Relaxed structures: CaYAgTe3

In CaYAgTe3, a fraction x of the Ag atoms was replaced by Au. Every composition used one cell of 12 atoms with 2 of these sites, and the atoms and the lattice relaxed.

CaYAgTe3 (Cmcm), relaxed in BEEF-vdW (VASP):
{"group": "Cmcm", "cell": {"a": 4.363, "b": 14.663, "c": 11.485}, "sites": [["Ag", "4c", 0, 0.4756, 0.75], ["Ca", "4c", 0, 0.2328, 0.25], ["Te", "4c", 0, 0.1001, 0.75], ["Te", "8f", 0, 0.3553, 0.5594], ["Y", "4a", 0, 0, 0]]}

CaYAgTe3 (Cmcm), relaxed in r2SCAN+D3(BJ)-ATM (our DFT code):
{"group": "Cmcm", "cell": {"a": 4.304, "b": 14.402, "c": 11.339}, "sites": [["Ag", "4c", 0, 0.4757, 0.75], ["Ca", "4c", 0, 0.2344, 0.25], ["Te", "4c", 0, 0.0993, 0.75], ["Te", "8f", 0, 0.3543, 0.5614], ["Y", "4a", 0, 0, 0]]}

Ca2Y2AgAuTe6 (Amm2), relaxed in PBEsol (our DFT code):
{"group": "Amm2", "cell": {"a": 11.168, "b": 4.234, "c": 14.252}, "sites": [["Ag", "2a", 0, 0, 0.5267], ["Au", "2b", 0.5, 0, 0.4705], ["Ca", "2a", 0, 0, 0.232], ["Ca", "2b", 0.5, 0, 0.7719], ["Te", "2a", 0, 0, 0.9015], ["Te", "2b", 0.5, 0, 0.0982], ["Te", "4c", 0.1912, 0, 0.6482], ["Te", "4c", 0.3085, 0, 0.3512], ["Y", "4c", 0.2531, 0, 0.0003]]}

Ca2Y2AgAuTe6 (Amm2), relaxed in BEEF-vdW (VASP):
{"group": "Amm2", "cell": {"a": 11.48, "b": 4.339, "c": 14.658}, "sites": [["Ag", "2a", 0, 0, 0.5252], ["Au", "2b", 0.5, 0, 0.4705], ["Ca", "2a", 0, 0, 0.2319], ["Ca", "2b", 0.5, 0, 0.7726], ["Te", "2a", 0, 0, 0.9], ["Te", "2b", 0.5, 0, 0.0993], ["Te", "4c", 0.1912, 0, 0.6453], ["Te", "4c", 0.308, 0, 0.3542], ["Y", "4c", 0.2536, 0, 0.0007]]}

Ca2Y2AgAuTe6 (Amm2), relaxed in r2SCAN+D3(BJ)-ATM (our DFT code):
{"group": "Amm2", "cell": {"a": 11.332, "b": 4.279, "c": 14.394}, "sites": [["Ag", "2a", 0, 0, 0.5253], ["Au", "2b", 0.5, 0, 0.4711], ["Ca", "2a", 0, 0, 0.2335], ["Ca", "2b", 0.5, 0, 0.7704], ["Te", "2a", 0, 0, 0.901], ["Te", "2b", 0.5, 0, 0.0983], ["Te", "4c", 0.1893, 0, 0.6464], ["Te", "4c", 0.3105, 0, 0.3532], ["Y", "4c", 0.2533, 0, 0.0006]]}

CaYAuTe3 (Cmcm), relaxed in PBEsol (our DFT code):
{"group": "Cmcm", "cell": {"a": 4.215, "b": 14.251, "c": 11.157}, "sites": [["Au", "4c", 0, 0.4694, 0.75], ["Ca", "4c", 0, 0.2269, 0.25], ["Te", "4c", 0, 0.0977, 0.75], ["Te", "8f", 0, 0.3506, 0.5575], ["Y", "4a", 0, 0, 0]]}

CaYAuTe3 (Cmcm), relaxed in BEEF-vdW (VASP):
{"group": "Cmcm", "cell": {"a": 4.319, "b": 14.651, "c": 11.466}, "sites": [["Au", "4c", 0, 0.4697, 0.75], ["Ca", "4c", 0, 0.2261, 0.25], ["Te", "4c", 0, 0.0988, 0.75], ["Te", "8f", 0, 0.3535, 0.5572], ["Y", "4a", 0, 0, 0]]}
